Relaxed structures: LaAuAs

In LaAuAs, every Au atom was replaced by Cu, Zn or Ag. Each began in the structure of LaAuAs, and the atoms and the lattice relaxed within its symmetry.

LaAuAs (P3m1), relaxed in LDA (Quantum ESPRESSO):
{"group": "P3m1", "cell": {"a": 4.355, "c": 4.124}, "sites": [["As", "1a", 0, 0, 0.5339], ["Au", "1c", "2/3", "1/3", 0.4579], ["La", "1b", "1/3", "2/3", 0.9991]]}

LaAuAs (P3m1), relaxed in MS-B86bl (VASP):
{"group": "P3m1", "cell": {"a": 4.393, "c": 4.243}, "sites": [["As", "1a", 0, 0, 0.5239], ["Au", "1c", "2/3", "1/3", 0.4672], ["La", "1b", "1/3", "2/3", 0.9998]]}

LaAuAs (P3m1), relaxed in vdW-DF-C09 (SIESTA):
{"group": "P3m1", "cell": {"a": 4.425, "c": 4.176}, "sites": [["As", "1a", 0, 0, 0.5515], ["Au", "1c", "2/3", "1/3", 0.4398], ["La", "1b", "1/3", "2/3", 0.9996]]}

LaCuAs (P-6m2), relaxed in LDA (Quantum ESPRESSO):
{"group": "P-6m2", "cell": {"a": 4.104, "c": 4.183}, "sites": [["As", "1e", "2/3", "1/3", 0], ["Cu", "1c", "1/3", "2/3", 0], ["La", "1b", 0, 0, 0.5]]}

LaCuAs (P-6m2), relaxed in r2SCAN (our DFT code):
{"group": "P-6m2", "cell": {"a": 4.169, "c": 4.308}, "sites": [["As", "1e", "2/3", "1/3", 0], ["Cu", "1c", "1/3", "2/3", 0], ["La", "1b", 0, 0, 0.5]]}

LaCuAs (P-6m2), relaxed in MS-B86bl (VASP):
{"group": "P-6m2", "cell": {"a": 4.167, "c": 4.269}, "sites": [["As", "1e", "2/3", "1/3", 0], ["Cu", "1c", "1/3", "2/3", 0], ["La", "1b", 0, 0, 0.5]]}

LaCuAs (P-6m2), relaxed in vdW-DF-C09 (SIESTA):
{"group": "P-6m2", "cell": {"a": 4.178, "c": 4.22}, "sites": [["As", "1e", "2/3", "1/3", 0], ["Cu", "1c", "1/3", "2/3", 0], ["La", "1b", 0, 0, 0.5]]}

LaZnAs (P3m1), relaxed in LDA (Quantum ESPRESSO):
{"group": "P3m1", "cell": {"a": 4.194, "c": 4.233}, "sites": [["As", "1a", 0, 0, 0.5411], ["La", "1b", "1/3", "2/3", 0.0111], ["Zn", "1c", "2/3", "1/3", 0.4387]]}

LaZnAs (P3m1), relaxed in r2SCAN (our DFT code):
{"group": "P3m1", "cell": {"a": 4.242, "c": 4.47}, "sites": [["As", "1a", 0, 0, 0.5595], ["La", "1b", "1/3", "2/3", 0.0168], ["Zn", "1c", "2/3", "1/3", 0.4147]]}

LaZnAs (P3m1), relaxed in vdW-DF-C09 (SIESTA):
{"group": "P3m1", "cell": {"a": 4.276, "c": 4.263}, "sites": [["As", "1a", 0, 0, 0.55], ["La", "1b", "1/3", "2/3", 0.0129], ["Zn", "1c", "2/3", "1/3", 0.4281]]}

LaAgAs (P-6m2), relaxed in LDA (Quantum ESPRESSO):
{"group": "P-6m2", "cell": {"a": 4.367, "c": 4.094}, "sites": [["Ag", "1c", "1/3", "2/3", 0], ["As", "1e", "2/3", "1/3", 0], ["La", "1b", 0, 0, 0.5]]}

LaAgAs (P-6m2), relaxed in r2SCAN (our DFT code):
{"group": "P-6m2", "cell": {"a": 4.437, "c": 4.239}, "sites": [["Ag", "1c", "1/3", "2/3", 0], ["As", "1e", "2/3", "1/3", 0], ["La", "1b", 0, 0, 0.5]]}

LaAgAs (P-6m2), relaxed in vdW-DF-C09 (SIESTA):
{"group": "P-6m2", "cell": {"a": 4.449, "c": 4.133}, "sites": [["Ag", "1c", "1/3", "2/3", 0], ["As", "1e", "2/3", "1/3", 0], ["La", "1b", 0, 0, 0.5]]}

LaZnAs (P3m1), held on the lattice of LaAuAs, relaxed in PBEsol (our DFT code):
{"group": "P3m1", "cell": {"a": 4.386, "c": 4.154}, "sites": [["As", "1a", 0, 0, 0.5226], ["La", "1b", "1/3", "2/3", 0.008], ["Zn", "1c", "2/3", "1/3", 0.4603]]}

LaZnAs (P3m1), held on the lattice of LaAuAs, relaxed in LDA (Quantum ESPRESSO):
{"group": "P3m1", "cell": {"a": 4.355, "c": 4.126}, "sites": [["As", "1a", 0, 0, 0.5296], ["La", "1b", "1/3", "2/3", 0.011], ["Zn", "1c", "2/3", "1/3", 0.4503]]}

LaZnAs (P3m1), held on the lattice of LaAuAs, relaxed in r2SCAN (our DFT code):
{"group": "P3m1", "cell": {"a": 4.402, "c": 4.298}, "sites": [["As", "1a", 0, 0, 0.5582], ["La", "1b", "1/3", "2/3", 0.0192], ["Zn", "1c", "2/3", "1/3", 0.4135]]}

LaZnAs (P3m1), held on the lattice of LaAuAs, relaxed in vdW-DF-C09 (SIESTA):
{"group": "P3m1", "cell": {"a": 4.425, "c": 4.176}, "sites": [["As", "1a", 0, 0, 0.5422], ["La", "1b", "1/3", "2/3", 0.0142], ["Zn", "1c", "2/3", "1/3", 0.4346]]}
